Tetragonal AgInCdSiSe4 from first principles

AgInCdSiSe4 was derived from AgCuCdSiSe4 (I-4) by replacing Cu by In.

How was it computed?
PBEsol: plane-wave DFT (VASP), gave the structure
HSE06: hybrid DFT (VASP), relaxed for itself
PET-OMat-S: machine-learned potential, relaxed for itself
r2SCAN: meta-GGA DFT (VASP), relaxed for itself

Computing times, on virtual CPUs of a shared Intel Xeon server
Method | k-points | One run
PBEsol (VASP) | 6×6×6 | 3.9 min on 1 CPU
r2SCAN (VASP) | 6×6×6 | 3.3 min on 12 CPUs
PBE0 (VASP) | 3×3×3 | 4.9 min on 16 CPUs
HSE06 (VASP) | 3×3×3 | 5.7 min on 16 CPUs
PET-OMat-S | n/a | under 1 s on 1 CPU
One run is the wall time to compute the 8-atom cell from scratch, at fixed geometry with those k-points, plus any analysis of its bands, orbitals and charges, which differs between methods. Semilocal runs correct the energies, forces and stresses of PBE0 (VASP) and HSE06 (VASP) for a coarse k-mesh, and a single run's time leaves them out.

A machine-learned potential finds that this structure, once disturbed, distorts and gains at least 33 meV per atom. The HSE06 k-mesh is coarse, which can put its gap about 0.1 eV off.

What does the calculation predict?
Property | Method and value
Band gap (eV) | PBEsol gives 0.09, HSE06 gives 1.04, r2SCAN gives 0.55
Formation energy (eV/atom) | PBEsol gives −0.194, HSE06 gives −0.313, PET-OMat-S gives −0.256
Volume per atom (Å³) | PBEsol gives 28.02, HSE06 gives 28.95, PET-OMat-S gives 29.59, r2SCAN gives 28.83
Harmonic-mean electron mass (m_e) | HSE06 gives 0.397
Harmonic-mean hole mass (m_e) | HSE06 gives 0.70
Highest TO phonon at Γ (cm⁻¹) | PBEsol gives 228, PET-OMat-S gives 208, r2SCAN gives 217

What is known of its stability?
At 0 K, PBEsol finds it unstable against strain.

Where are the atoms?
The crystal is tetragonal, I-4 (No. 82), with a = 6.074 Å, c = 12.151 Å. Its sites are Si 2c (0, 1/2, 1/4); In 2b (0, 0, 1/2); Se 8g (0.246, 0.252, 0.3756); Ag 2a (0, 0, 0); Cd 2d (1/2, 0, 1/4). Cd has 4 Se at 2.66 Å; In has 4 Se at 2.62 Å; Si has 4 Se at 2.61 Å.